Relaxed structures: TiMoCS

Films of TiMoCS with (11-20) faces were cut to different thicknesses. Each has the bulk's composition, and bare surfaces. The in-plane lattice was held at the bulk's, and all atoms relaxed.

The (11-20) surface of TiMoCS (P-6m2), 4.8 Å film, relaxed in PBE (VASP):
24
Lattice="11.3623 0 0 0 5.5647 0 0 0 16.2126" pbc="T T F"
S 5.681 5.205 5.101
S 0 4.952 6.247
C 2.846 2.912 6.64
C 8.517 2.912 6.64
Ti 1.712 1.134 6.726
Ti 9.651 1.134 6.726
Mo 4.095 4.517 6.721
Mo 7.267 4.517 6.721
C 2.955 0.068 8.106
C 8.407 0.068 8.106
Mo 3.944 1.997 8.106
Mo 7.419 1.997 8.106
S 0 2.08 8.106
S 5.681 3.602 8.106
Ti 1.602 3.98 8.106
Ti 9.761 3.98 8.106
Ti 1.712 1.134 9.487
Ti 9.651 1.134 9.487
Mo 4.095 4.517 9.491
Mo 7.267 4.517 9.491
C 2.846 2.912 9.573
C 8.517 2.912 9.573
S 0 4.952 9.965
S 5.681 5.205 11.111

The (11-20) surface of TiMoCS (P-6m2), 6.4 Å film, relaxed in PBE (VASP):
32
Lattice="11.3623 0 0 0 5.5647 0 0 0 17.8189" pbc="T T F"
S 5.681 5.083 5.075
S 0 4.939 6.263
C 2.865 2.9 6.582
C 8.498 2.9 6.582
Ti 1.766 1.126 6.686
Ti 9.597 1.126 6.686
Mo 4.074 4.443 6.709
Mo 7.289 4.443 6.709
C 2.88 0.081 8.033
C 8.483 0.081 8.033
S 0 1.991 8.083
Ti 1.619 3.863 8.068
Ti 9.743 3.863 8.068
Mo 3.911 1.984 8.24
Mo 7.451 1.984 8.24
S 5.681 3.71 8.218
S 5.681 0.928 9.601
Mo 3.911 4.767 9.579
Mo 7.451 4.767 9.579
S 0 4.773 9.736
Ti 1.619 1.081 9.751
Ti 9.743 1.081 9.751
C 2.88 2.864 9.786
C 8.483 2.864 9.786
Mo 4.074 1.661 11.11
Mo 7.289 1.661 11.11
Ti 1.766 3.908 11.133
Ti 9.597 3.908 11.133
C 2.865 0.118 11.237
C 8.498 0.118 11.237
S 0 2.157 11.556
S 5.681 2.3 12.744

The (11-20) surface of TiMoCS (P-6m2), 8.0 Å film, relaxed in PBE (VASP):
40
Lattice="11.3623 0 0 0 5.5647 0 0 0 19.4253" pbc="T T F"
S 5.681 5.13 5.126
S 0 4.908 6.229
C 2.885 2.865 6.598
C 8.478 2.865 6.598
Ti 1.751 1.123 6.696
Ti 9.611 1.123 6.696
Mo 4.087 4.423 6.757
Mo 7.276 4.423 6.757
C 2.881 0.055 8.035
C 8.481 0.055 8.035
S 0 1.973 8.047
Ti 1.631 3.85 8.06
Ti 9.732 3.85 8.06
S 5.681 3.675 8.204
Mo 3.889 1.962 8.267
Mo 7.474 1.962 8.267
S 5.681 0.919 9.713
Ti 1.675 0.983 9.713
Ti 9.688 0.983 9.713
C 2.703 2.891 9.713
C 8.659 2.891 9.713
Mo 3.882 4.687 9.713
Mo 7.48 4.687 9.713
S 0 4.771 9.713
Mo 3.889 1.962 11.158
Mo 7.474 1.962 11.158
S 5.681 3.675 11.222
C 2.881 0.055 11.39
C 8.481 0.055 11.39
S 0 1.973 11.378
Ti 1.631 3.85 11.366
Ti 9.732 3.85 11.366
Ti 1.751 1.123 12.73
Ti 9.611 1.123 12.73
Mo 4.087 4.423 12.668
Mo 7.276 4.423 12.668
C 2.885 2.865 12.827
C 8.478 2.865 12.827
S 0 4.908 13.197
S 5.681 5.13 14.299
